Relaxed structures: LiMgPtSb

One point defect at a time was put into LiMgPtSb: Mg-on-Li antisite; Pt-on-Sb antisite. The perfect cell has 32 atoms. Its lattice was held, and the atoms relaxed.

LiMgPtSb (F-43m), relaxed in vdW-DF3-opt1 (Quantum ESPRESSO):
{"group": "F-43m", "cell": {"a": 6.477}, "sites": [["Li", "4a", 0, 0, 0], ["Mg", "4d", 0.25, 0.25, 0.75], ["Pt", "4b", 0, 0, 0.5], ["Sb", "4c", 0.25, 0.25, 0.25]]}

A neutral Mg-on-Li antisite in LiMgPtSb (F-43m), 32-atom cell, relaxed in r2SCAN (our DFT code):
32
Lattice="0 6.4801 6.4801 6.4801 0 6.4801 6.4801 6.4801 0" pbc="T T T"
Li 3.268 3.257 0.174
Sb 4.985 4.985 1.488
Sb 1.657 1.663 1.754
Pt 3.369 3.369 3.104
Li 6.298 3.267 3.216
Li 3.256 6.298 3.205
Pt 6.473 6.465 3.39
Sb 4.719 1.657 4.809
Sb 1.663 4.718 4.816
Mg 8.147 8.146 4.806
Sb 8.094 4.782 4.864
Mg 4.857 4.862 4.937
Sb 4.782 8.088 4.859
Li 6.62 6.62 6.332
Pt 6.479 3.068 6.466
Pt 3.068 6.487 6.473
Pt 9.563 6.472 6.488
Pt 6.464 9.563 6.481
Li 9.723 9.709 6.643
Sb 4.944 4.944 8.009
Mg 8.015 4.857 8.091
Mg 4.862 8.015 8.096
Mg 11.323 8.037 8.117
Mg 8.037 11.315 8.11
Sb 8.089 8.094 8.17
Pt 9.836 9.835 9.597
Li 12.79 9.722 9.724
Li 9.708 12.79 9.71
Pt 6.488 6.48 9.885
Mg 8.259 8.259 11.174
Mg 11.316 11.323 11.395
Mg 6.693 6.693 12.739

A neutral Mg-on-Li antisite in LiMgPtSb (F-43m), 32-atom cell, relaxed in PBEsol (our DFT code):
32
Lattice="0 6.4595 6.4595 6.4595 0 6.4595 6.4595 6.4595 0" pbc="T T T"
Li 3.246 3.238 0.14
Sb 4.94 4.94 1.512
Sb 1.651 1.656 1.735
Pt 3.341 3.341 3.111
Li 6.311 3.247 3.214
Li 3.239 6.311 3.205
Pt 6.454 6.448 3.344
Sb 4.717 1.652 4.796
Sb 1.656 4.718 4.8
Sb 8.067 4.78 4.848
Sb 4.78 8.063 4.845
Mg 8.112 8.112 4.799
Mg 4.844 4.847 4.908
Li 6.574 6.574 6.337
Pt 6.459 3.087 6.447
Pt 3.087 6.465 6.452
Pt 9.568 6.455 6.462
Pt 6.45 9.568 6.457
Li 9.69 9.68 6.596
Sb 4.916 4.916 7.995
Mg 8.004 4.844 8.064
Mg 4.847 8.004 8.067
Mg 11.282 8.026 8.094
Sb 8.063 8.067 8.132
Mg 8.027 11.277 8.089
Pt 9.789 9.788 9.582
Li 12.775 9.691 9.69
Li 9.681 12.775 9.681
Pt 6.464 6.458 9.825
Mg 8.213 8.212 11.158
Mg 11.277 11.281 11.345
Mg 6.639 6.638 12.732

A neutral Pt-on-Sb antisite in LiMgPtSb (F-43m), 32-atom cell, relaxed in r2SCAN (our DFT code):
{"group": "F-43m", "cell": {"a": 12.96}, "sites": [["Li", "16e", 0.1176, 0.1176, 0.1176], ["Li", "16e", 0.1242, 0.1242, 0.6242], ["Mg", "4c", 0.25, 0.25, 0.25], ["Mg", "4d", 0.25, 0.25, 0.75], ["Mg", "24f", 0, 0, 0.2385], ["Pt", "4a", 0, 0, 0], ["Pt", "16e", 0.1245, 0.1245, 0.3755], ["Pt", "16e", 0.1303, 0.1303, 0.8697], ["Sb", "4b", 0, 0, 0.5], ["Sb", "24g", 0.0008, 0.25, 0.25]]}

A neutral Pt-on-Sb antisite in LiMgPtSb (F-43m), 32-atom cell, relaxed in PBEsol (our DFT code):
{"group": "F-43m", "cell": {"a": 12.919}, "sites": [["Li", "16e", 0.1182, 0.1182, 0.1182], ["Li", "16e", 0.1243, 0.1243, 0.6243], ["Mg", "4c", 0.25, 0.25, 0.25], ["Mg", "4d", 0.25, 0.25, 0.75], ["Mg", "24f", 0, 0, 0.2383], ["Pt", "4a", 0, 0, 0], ["Pt", "16e", 0.1241, 0.1241, 0.3759], ["Pt", "16e", 0.1298, 0.1298, 0.8702], ["Sb", "4b", 0, 0, 0.5], ["Sb", "24g", 0.0006, 0.25, 0.25]]}

A neutral Pt-on-Sb antisite in LiMgPtSb (F-43m), 32-atom cell, relaxed in vdW-DF3-opt1 (Quantum ESPRESSO):
{"group": "F-43m", "cell": {"a": 12.953}, "sites": [["Li", "16e", 0.1179, 0.1179, 0.1179], ["Li", "16e", 0.1242, 0.1242, 0.6242], ["Mg", "4c", 0.25, 0.25, 0.25], ["Mg", "4d", 0.25, 0.25, 0.75], ["Mg", "24f", 0, 0, 0.2382], ["Pt", "4a", 0, 0, 0], ["Pt", "16e", 0.124, 0.124, 0.376], ["Pt", "16e", 0.1298, 0.1298, 0.8702], ["Sb", "4b", 0, 0, 0.5], ["Sb", "24g", 0.0009, 0.25, 0.25]]}
